Relaxed structures: InGaAlSb3

Films of InGaAlSb3 with (11-20) faces were cut to different thicknesses. Each has the bulk's composition, and bare surfaces. Indices refer to the conventional cell of the ordered crystal (P3m1). The in-plane lattice was held at the bulk's, and all atoms relaxed.

The (11-20) surface of InGaAlSb3 (P3m1), 6.7 Å film, relaxed in PBEsol (VASP):
18
Lattice="10.8653 0 0 0 7.6795 0 0 0 17.434" pbc="T T F"
Sb 2.613 3.944 6.098
Sb 6.52 1.278 6.309
Sb 9.951 6.404 6.294
In 3.76 1.503 6.865
Al 0.128 4.056 7.012
Ga 7.427 6.579 7.038
Ga 7.149 2.305 8.717
Sb 9.853 2.343 8.717
In 3.382 4.833 8.717
Sb 6.261 4.871 8.717
Al 10.614 7.405 8.717
Sb 2.446 7.509 8.717
Al 0.128 4.056 10.422
Ga 7.427 6.579 10.396
In 3.76 1.503 10.569
Sb 6.52 1.278 11.125
Sb 9.951 6.404 11.14
Sb 2.613 3.944 11.336
